Relaxed structures: HfTiO4

In HfTiO4, every Ti atom was replaced by V, Zr or Sn. Each began in the structure of HfTiO4, and the atoms and the lattice relaxed within its symmetry.

HfSnO4 (Pc), held on the lattice of HfTiO4, relaxed in PBEsol (VASP):
{"group": "Pc", "cell": {"a": 4.927, "b": 4.943, "c": 5.294, "beta": 96.83}, "sites": [["Hf", "2a", 0.7612, 0.28, 0.0335], ["O", "2a", 0.1079, 0.0505, 0.126], ["O", "2a", 0.4972, 0.4639, 0.72], ["O", "2a", 0.6235, 0.0506, 0.336], ["O", "2a", 0.9913, 0.4867, 0.3363], ["Sn", "2a", 0.2928, 0.2336, 0.4481]]}
